Relaxed structures: CeNI

In CeNI, every Ce atom was replaced by Ti, Sn or U. Each began in the structure of CeNI, and the atoms and the lattice relaxed within its symmetry.

CeNI (P4/nmm), relaxed in rVV10 (our DFT code):
{"group": "P4/nmm", "origin": 2, "cell": {"a": 4.049, "c": 9.195}, "sites": [["Ce", "2c", 0.25, 0.25, 0.8775], ["I", "2c", 0.25, 0.25, 0.3356], ["N", "2a", 0.25, 0.75, 0]]}

CeNI (P4/nmm), relaxed in LDA+U (VASP):
{"group": "P4/nmm", "origin": 2, "cell": {"a": 3.941, "c": 8.87}, "sites": [["Ce", "2c", 0.25, 0.25, 0.8748], ["I", "2c", 0.25, 0.25, 0.3351], ["N", "2a", 0.25, 0.75, 0]]}

CeNI (P4/nmm), relaxed in vdW-DF2 (VASP):
{"group": "P4/nmm", "origin": 2, "cell": {"a": 4.126, "c": 9.657}, "sites": [["Ce", "2c", 0.25, 0.25, 0.8823], ["I", "2c", 0.25, 0.25, 0.3284], ["N", "2a", 0.25, 0.75, 0]]}

CeNI (P4/nmm), relaxed in optB88-vdW (CP2K):
{"group": "P4/nmm", "origin": 2, "cell": {"a": 4.051, "c": 9.215}, "sites": [["Ce", "2c", 0.25, 0.25, 0.8807], ["I", "2c", 0.25, 0.25, 0.3293], ["N", "2a", 0.25, 0.75, 0]]}

TiNI (P4/nmm), unstable to distortion according to a learned potential, relaxed in rVV10 (our DFT code):
{"group": "P4/nmm", "origin": 2, "cell": {"a": 3.644, "c": 9.081}, "sites": [["I", "2c", 0.25, 0.25, 0.3177], ["N", "2a", 0.25, 0.75, 0], ["Ti", "2c", 0.25, 0.25, 0.903]]}

TiNI (P4/nmm), unstable to distortion according to a learned potential, relaxed in LDA+U (VASP):
{"group": "P4/nmm", "origin": 2, "cell": {"a": 3.555, "c": 8.765}, "sites": [["I", "2c", 0.25, 0.25, 0.3176], ["N", "2a", 0.25, 0.75, 0], ["Ti", "2c", 0.25, 0.25, 0.8998]]}

TiNI (P4/nmm), unstable to distortion according to a learned potential, relaxed in vdW-DF2 (VASP):
{"group": "P4/nmm", "origin": 2, "cell": {"a": 3.706, "c": 9.508}, "sites": [["I", "2c", 0.25, 0.25, 0.3107], ["N", "2a", 0.25, 0.75, 0], ["Ti", "2c", 0.25, 0.25, 0.9075]]}

TiNI (P4/nmm), unstable to distortion according to a learned potential, relaxed in r2SCAN+D3(BJ) (our DFT code):
{"group": "P4/nmm", "origin": 2, "cell": {"a": 3.595, "c": 9.021}, "sites": [["I", "2c", 0.25, 0.25, 0.3143], ["N", "2a", 0.25, 0.75, 0], ["Ti", "2c", 0.25, 0.25, 0.9027]]}

TiNI (P4/nmm), unstable to distortion according to a learned potential, relaxed in HSE06+D3(BJ) (our DFT code):
{"group": "P4/nmm", "origin": 2, "cell": {"a": 3.545, "c": 8.698}, "sites": [["I", "2c", 0.25, 0.25, 0.3212], ["N", "2a", 0.25, 0.75, 0], ["Ti", "2c", 0.25, 0.25, 0.8987]]}

SnNI (P4/nmm), unstable to distortion according to a learned potential, relaxed in rVV10 (our DFT code):
{"group": "P4/nmm", "origin": 2, "cell": {"a": 3.94, "c": 9.18}, "sites": [["I", "2c", 0.25, 0.25, 0.3399], ["N", "2a", 0.25, 0.75, 0], ["Sn", "2c", 0.25, 0.25, 0.8885]]}

SnNI (P4/nmm), unstable to distortion according to a learned potential, relaxed in LDA+U (VASP):
{"group": "P4/nmm", "origin": 2, "cell": {"a": 3.825, "c": 8.805}, "sites": [["I", "2c", 0.25, 0.25, 0.3376], ["N", "2a", 0.25, 0.75, 0], ["Sn", "2c", 0.25, 0.25, 0.8848]]}

SnNI (P4/nmm), unstable to distortion according to a learned potential, relaxed in vdW-DF2 (VASP):
{"group": "P4/nmm", "origin": 2, "cell": {"a": 4.041, "c": 9.793}, "sites": [["I", "2c", 0.25, 0.25, 0.337], ["N", "2a", 0.25, 0.75, 0], ["Sn", "2c", 0.25, 0.25, 0.8967]]}

SnNI (P4/nmm), unstable to distortion according to a learned potential, relaxed in r2SCAN+D3(BJ) (our DFT code):
{"group": "P4/nmm", "origin": 2, "cell": {"a": 3.882, "c": 9.084}, "sites": [["I", "2c", 0.25, 0.25, 0.3288], ["N", "2a", 0.25, 0.75, 0], ["Sn", "2c", 0.25, 0.25, 0.8947]]}

SnNI (P4/nmm), unstable to distortion according to a learned potential, relaxed in HSE06+D3(BJ) (our DFT code):
{"group": "P4/nmm", "origin": 2, "cell": {"a": 3.857, "c": 8.734}, "sites": [["I", "2c", 0.25, 0.25, 0.3339], ["N", "2a", 0.25, 0.75, 0], ["Sn", "2c", 0.25, 0.25, 0.8949]]}

SnNI (P4/nmm), unstable to distortion according to a learned potential, relaxed in optB88-vdW (CP2K):
{"group": "P4/nmm", "origin": 2, "cell": {"a": 3.959, "c": 9.337}, "sites": [["I", "2c", 0.25, 0.25, 0.3371], ["N", "2a", 0.25, 0.75, 0], ["Sn", "2c", 0.25, 0.25, 0.8901]]}

UNI (P4/nmm), spin-polarized, relaxed in LDA+U (VASP):
{"group": "P4/nmm", "origin": 2, "cell": {"a": 3.932, "c": 9.168}, "sites": [["I", "2c", 0.25, 0.25, 0.335], ["N", "2a", 0.25, 0.75, 0], ["U", "2c", 0.25, 0.25, 0.8752]]}

SnNI (P4/nmm), held on the lattice of CeNI, relaxed in rVV10 (our DFT code):
{"group": "P4/nmm", "origin": 2, "cell": {"a": 4.049, "c": 9.19}, "sites": [["I", "2c", 0.25, 0.25, 0.3379], ["N", "2a", 0.25, 0.75, 0], ["Sn", "2c", 0.25, 0.25, 0.8972]]}

SnNI (P4/nmm), held on the lattice of CeNI, relaxed in LDA+U (VASP):
{"group": "P4/nmm", "origin": 2, "cell": {"a": 3.941, "c": 8.87}, "sites": [["I", "2c", 0.25, 0.25, 0.3314], ["N", "2a", 0.25, 0.75, 0], ["Sn", "2c", 0.25, 0.25, 0.8957]]}

SnNI (P4/nmm), held on the lattice of CeNI, relaxed in vdW-DF2 (VASP):
{"group": "P4/nmm", "origin": 2, "cell": {"a": 4.127, "c": 9.658}, "sites": [["I", "2c", 0.25, 0.25, 0.3388], ["N", "2a", 0.25, 0.75, 0], ["Sn", "2c", 0.25, 0.25, 0.9012]]}

SnNI (P4/nmm), held on the lattice of CeNI, relaxed in r2SCAN+D3(BJ) (our DFT code):
{"group": "P4/nmm", "origin": 2, "cell": {"a": 3.997, "c": 9.22}, "sites": [["I", "2c", 0.25, 0.25, 0.322], ["N", "2a", 0.25, 0.75, 0], ["Sn", "2c", 0.25, 0.25, 0.9066]]}

SnNI (P4/nmm), held on the lattice of CeNI, relaxed in HSE06+D3(BJ) (our DFT code):
{"group": "P4/nmm", "origin": 2, "cell": {"a": 3.935, "c": 8.82}, "sites": [["I", "2c", 0.25, 0.25, 0.3283], ["N", "2a", 0.25, 0.75, 0], ["Sn", "2c", 0.25, 0.25, 0.9036]]}
